Relaxed structures: Cs2SeBr6

In Cs2SeBr6, one Cs atom in 8 was replaced by Ca, Sr or Ba. All runs used one cell of 36 atoms, in which the atoms and the lattice relaxed.

Ca substituting for Cs in Cs2SeBr6 (Fm-3m), 1 in 8, relaxed in r2SCAN:
36
Lattice="0.088 10.7576 0.0195 0.0549 0.0194 10.6684 11.0523 0.0881 0.055" pbc="T T T"
Se 0.024 0.018 0.012
Br 2.673 0.048 0.018
Br 0.137 8.18 0.046
Br 8.477 0.08 0.071
Br 11.069 2.751 0.079
Br 2.962 5.374 0.114
Br 0.044 0.029 2.62
Br 5.723 5.483 2.603
Cs 8.439 8.125 2.635
Cs 2.758 2.683 2.713
Cs 8.419 2.803 2.739
Cs 2.832 8.137 2.696
Br 5.681 10.801 2.762
Br 11.032 5.53 2.855
Br 2.677 5.402 5.308
Br 8.331 10.72 5.301
Se 5.774 10.779 5.336
Br 5.664 2.639 5.425
Br 5.693 8.024 5.376
Br 0.183 8.053 5.39
Br 3.165 10.782 5.444
Br 11.061 2.968 5.464
Se 0.13 5.501 5.457
Br 8.494 5.773 5.782
Br 5.382 5.388 7.889
Ca 7.159 7.622 7.918
Cs 2.791 2.673 8.046
Cs 8.428 2.709 8.04
Br 0.254 5.444 8.033
Cs 2.739 8.154 8.043
Br 5.974 10.482 8.009
Br 0.07 0.046 8.11
Br 8.241 5.773 10.164
Br 5.589 8.091 10.476
Br 5.722 2.859 10.69
Se 5.58 5.415 10.664

Ca substituting for Cs in Cs2SeBr6 (Fm-3m), 1 in 8, relaxed in PBEsol:
36
Lattice="0.0699 10.539 0.0121 0.0413 0.0121 10.4743 10.7885 0.0699 0.0413" pbc="T T T"
Se 0.023 0.007 0.001
Br 2.638 0.035 0.016
Br 0.112 7.971 0.024
Br 10.8 2.696 0.066
Br 2.842 5.269 0.095
Br 5.611 5.381 2.507
Br 0.032 0.016 2.62
Cs 2.708 7.967 2.645
Cs 8.266 7.983 2.6
Cs 2.667 2.613 2.663
Cs 8.223 2.667 2.686
Br 5.531 10.558 2.678
Br 10.758 5.38 2.759
Br 2.65 5.287 5.218
Se 5.594 10.547 5.241
Br 5.516 2.558 5.335
Br 10.791 2.813 5.334
Se 0.095 5.371 5.341
Br 0.132 7.941 5.281
Br 5.542 7.879 5.277
Br 8.179 10.468 5.26
Br 2.976 10.552 5.319
Br 8.22 5.62 5.63
Br 5.26 5.298 7.779
Ca 7.06 7.53 7.78
Br 0.061 0.032 7.893
Cs 2.675 2.607 7.891
Cs 8.246 2.633 7.885
Br 0.193 5.322 7.901
Cs 2.637 7.98 7.877
Br 5.762 10.285 7.881
Br 8.081 5.663 9.971
Br 5.457 7.957 10.277
Br 5.58 2.753 10.472
Se 5.448 5.308 10.451
Br 8.339 10.591 10.514

Sr substituting for Cs in Cs2SeBr6 (Fm-3m), 1 in 8, relaxed in r2SCAN:
{"group": "Cmm2", "cell": {"a": 15.093, "b": 15.115, "c": 10.953}, "sites": [["Br", "4d", 0.2219, 0, 0.7438], ["Br", "4d", 0.2486, 0.5, 0.2636], ["Br", "4e", 0, 0.225, 0.7582], ["Br", "4e", 0, 0.2518, 0.2378], ["Br", "8f", 0.1188, 0.1211, 0.4984], ["Br", "8f", 0.122, 0.3689, 0.9927], ["Br", "8f", 0.1225, 0.124, 0.0061], ["Br", "8f", 0.1326, 0.3785, 0.5099], ["Cs", "2a", 0, 0, 0.242], ["Cs", "2b", 0, 0.5, 0.2435], ["Cs", "2b", 0, 0.5, 0.7559], ["Cs", "4c", 0.25, 0.25, 0.2464], ["Cs", "4c", 0.25, 0.25, 0.7559], ["Se", "4d", 0.2471, 0, 0.5014], ["Se", "4e", 0, 0.2435, 0.0008], ["Sr", "2a", 0, 0, 0.6802]]}

Sr substituting for Cs in Cs2SeBr6 (Fm-3m), 1 in 8, relaxed in PBEsol:
{"group": "Cmm2", "cell": {"a": 14.812, "b": 14.821, "c": 10.717}, "sites": [["Br", "4d", 0.2233, 0, 0.7463], ["Br", "4d", 0.2493, 0.5, 0.2603], ["Br", "4e", 0, 0.2263, 0.7552], ["Br", "4e", 0, 0.2511, 0.2412], ["Br", "8f", 0.1177, 0.1219, 0.5], ["Br", "8f", 0.1232, 0.3708, 0.9934], ["Br", "8f", 0.1238, 0.1222, 0.0039], ["Br", "8f", 0.1308, 0.3767, 0.5089], ["Cs", "2a", 0, 0, 0.2422], ["Cs", "2b", 0, 0.5, 0.2452], ["Cs", "2b", 0, 0.5, 0.7548], ["Cs", "4c", 0.25, 0.25, 0.2456], ["Cs", "4c", 0.25, 0.25, 0.7556], ["Se", "4d", 0.2472, 0, 0.5014], ["Se", "4e", 0, 0.2442, 0.0004], ["Sr", "2a", 0, 0, 0.6872]]}

Ba substituting for Cs in Cs2SeBr6 (Fm-3m), 1 in 8, relaxed in r2SCAN:
{"group": "P-43m", "cell": {"a": 10.75}, "sites": [["Ba", "1b", 0.5, 0.5, 0.5], ["Br", "12i", 0.0103, 0.2533, 0.7467], ["Br", "12i", 0.2596, 0.2596, 0.5018], ["Cs", "1a", 0, 0, 0], ["Cs", "3c", 0, 0.5, 0.5], ["Cs", "3d", 0, 0, 0.5], ["Se", "4e", 0.2529, 0.2529, 0.7471]]}

Ba substituting for Cs in Cs2SeBr6 (Fm-3m), 1 in 8, relaxed in PBEsol:
{"group": "P-43m", "cell": {"a": 10.54}, "sites": [["Ba", "1b", 0.5, 0.5, 0.5], ["Br", "12i", 0.007, 0.2532, 0.7468], ["Br", "12i", 0.26, 0.26, 0.4993], ["Cs", "1a", 0, 0, 0], ["Cs", "3c", 0, 0.5, 0.5], ["Cs", "3d", 0, 0, 0.5], ["Se", "4e", 0.2528, 0.2528, 0.7472]]}
